Relaxed structures: IrIn

Films of IrIn were cut with (010) or (100) faces. Each has the bulk's composition, and bare surfaces. The in-plane lattice was held at the bulk's, and all atoms relaxed.

The (100) surface of IrIn (C2/m), 12.0 Å film, relaxed in r2SCAN:
22
Lattice="7.4594 0 0 0 4.4524 0 0 0 23.9033" pbc="T T F"
In 3.802 0 5.284
Ir 3.246 2.226 6.601
In 5.728 2.226 7.696
Ir 0.921 2.226 7.996
In 2.62 0 8.06
Ir 0.096 0 9.024
Ir 3.515 2.226 9.319
In 5.089 0 10.17
In 0.693 2.226 10.682
Ir 2.365 0 10.938
Ir 7.218 0 11.952
In 3.489 2.226 11.952
Ir 4.613 0 12.966
In 6.285 2.226 13.221
In 1.888 0 13.734
Ir 3.462 2.226 14.584
Ir 6.881 0 14.879
In 4.357 0 15.843
Ir 6.057 2.226 15.907
In 1.249 2.226 16.207
Ir 3.732 2.226 17.302
In 3.175 0 18.62

The (100) surface of IrIn (C2/m), 12.0 Å film, relaxed in PBEsol:
22
Lattice="7.4144 0 0 0 4.4414 0 0 0 23.9033" pbc="T T F"
In 3.849 0 5.334
Ir 3.237 2.221 6.624
In 5.708 2.221 7.762
Ir 0.95 2.221 8.01
In 2.618 0 8.067
Ir 0.097 0 9.034
Ir 3.474 2.221 9.338
In 5.057 0 10.178
In 0.68 2.221 10.689
Ir 2.348 0 10.931
Ir 7.175 0 11.952
In 3.468 2.221 11.952
Ir 4.587 0 12.973
In 6.255 2.221 13.215
In 1.878 0 13.725
Ir 3.461 2.221 14.565
Ir 6.838 0 14.869
In 4.317 0 15.836
Ir 5.985 2.221 15.893
In 1.227 2.221 16.141
Ir 3.698 2.221 17.28
In 3.086 0 18.569
